Relaxed structures: CuSn4

In CuSn4, every Cu atom was replaced by Ni, Pd or Au. Each began in the structure of CuSn4, and the atoms and the lattice relaxed within its symmetry.

NiSn4 (Ccce), relaxed in PBE:
{"group": "Ccce", "origin": 2, "cell": {"a": 6.36, "b": 11.616, "c": 6.351}, "sites": [["Ni", "4b", 0, 0.25, 0.75], ["Sn", "16i", 0.176, 0.1269, 0.0724]]}

AuSn4 (Ccce), held on the lattice of CuSn4, relaxed in PBE:
{"group": "Ccce", "origin": 2, "cell": {"a": 6.409, "b": 12.05, "c": 6.396}, "sites": [["Au", "4b", 0, 0.25, 0.75], ["Sn", "16i", 0.1654, 0.1167, 0.0811]]}
